Relaxed structures: Co

One point defect at a time was put into pure Co: Co vacancy; C interstitial. The perfect cell has 27 atoms. Its lattice was held, and the atoms relaxed.

A neutral C interstitial in Co (Fm-3m), 27-atom cell, spin-polarized, relaxed in PBEsol (VASP):
{"group": "Fm-3m", "cell": {"a": 10.391}, "sites": [["C", "4b", 0, 0, 0.5], ["Co", "4a", 0, 0, 0], ["Co", "24e", 0, 0, 0.3239], ["Co", "32f", 0.1684, 0.1684, 0.3316], ["Co", "48h", 0, 0.167, 0.167]]}
